Relaxed structures: TaIr3

In TaIr3, a fraction x of the Ta atoms was replaced by Hf. Every composition used one cell of 8 atoms with 2 of these sites, and the atoms and the lattice relaxed.

TaIr3 (Pm-3m), relaxed in r2SCAN (VASP):
{"group": "Pm-3m", "cell": {"a": 3.905}, "sites": [["Ir", "3c", 0, 0.5, 0.5], ["Ta", "1a", 0, 0, 0]]}

TaIr3 (Pm-3m), relaxed in TM (VASP):
{"group": "Pm-3m", "cell": {"a": 3.889}, "sites": [["Ir", "3c", 0, 0.5, 0.5], ["Ta", "1a", 0, 0, 0]]}

HfTaIr6 (Fm-3m), relaxed in PBEsol (VASP):
{"group": "Fm-3m", "cell": {"a": 7.803}, "sites": [["Hf", "4a", 0, 0, 0], ["Ir", "24d", 0, 0.25, 0.25], ["Ta", "4b", 0, 0, 0.5]]}

HfTaIr6 (Fm-3m), relaxed in TM (VASP):
{"group": "Fm-3m", "cell": {"a": 7.81}, "sites": [["Hf", "4a", 0, 0, 0], ["Ir", "24d", 0, 0.25, 0.25], ["Ta", "4b", 0, 0, 0.5]]}

HfIr3 (Pm-3m), relaxed in TM (VASP):
{"group": "Pm-3m", "cell": {"a": 3.924}, "sites": [["Hf", "1a", 0, 0, 0], ["Ir", "3c", 0, 0.5, 0.5]]}
